Relaxed structures: IrAs2

Films of IrAs2 with (001) faces were cut to different thicknesses. Each has the bulk's composition, and bare surfaces. The in-plane lattice was held at the bulk's, and all atoms relaxed.

IrAs2 (P21/c), relaxed in PBEsol (VASP):
{"group": "P2_1/c", "cell": {"a": 6.066, "b": 6.083, "c": 6.177, "beta": 113.17}, "sites": [["As", "4e", 0.1542, 0.6276, 0.376], ["As", "4e", 0.3383, 0.13, 0.6859], ["Ir", "4e", 0.2725, 0.5002, 0.7931]]}

The (001) surface of IrAs2 (P21/c), 5.7 Å film, relaxed in PBEsol (VASP):
12
Lattice="6.0659 0 0 0 6.0827 0 0 0 17.2707" pbc="T T F"
As 2.384 3.859 6.891
As 5.418 5.264 6.89
As 1.033 0.861 7.537
As 4.066 2.179 7.537
Ir 0.237 3.141 7.482
Ir 3.27 5.982 7.481
As 0.794 3.904 9.734
As 3.827 5.222 9.734
Ir 1.59 0.101 9.789
Ir 4.623 2.941 9.789
As 5.508 0.819 10.381
As 2.476 2.224 10.379

The (001) surface of IrAs2 (P21/c), 8.5 Å film, relaxed in PBEsol (VASP):
18
Lattice="6.0659 0 0 0 6.0827 0 0 0 20.1102" pbc="T T F"
As 2.441 3.856 6.766
As 5.608 5.283 6.95
Ir 3.392 6.03 7.165
As 4.143 2.217 7.448
Ir 0.339 3.119 7.54
As 1.184 0.807 7.817
As 3.643 5.266 9.438
As 0.8 3.835 9.744
Ir 4.574 3.025 9.803
Ir 1.502 6.067 10.308
As 5.275 0.793 10.367
As 2.432 2.225 10.672
As 4.891 3.848 12.293
Ir 5.736 0.078 12.57
As 1.932 5.259 12.662
Ir 2.683 2.989 12.945
As 0.467 2.242 13.161
As 3.634 0.815 13.345

The (001) surface of IrAs2 (P21/c), 11.4 Å film, relaxed in PBEsol (VASP):
24
Lattice="6.0659 0 0 0 6.0827 0 0 0 22.9498" pbc="T T F"
As 2.458 3.84 6.782
As 5.622 5.272 6.92
Ir 3.401 6.018 7.155
As 4.166 2.196 7.457
Ir 0.353 3.109 7.542
As 1.195 0.796 7.824
As 3.665 5.278 9.427
As 0.834 3.829 9.732
Ir 4.595 3.028 9.81
Ir 1.512 6.077 10.305
As 5.281 0.789 10.396
As 2.437 2.255 10.76
As 4.854 3.828 12.19
Ir 5.778 0.006 12.645
As 2.009 5.294 12.553
Ir 2.695 3.055 13.14
As 0.39 2.254 13.217
As 3.625 0.805 13.523
As 0.03 5.287 15.125
Ir 0.871 2.974 15.408
As 3.124 3.886 15.492
Ir 3.89 0.064 15.795
As 1.669 0.811 16.03
As 4.832 2.243 16.168
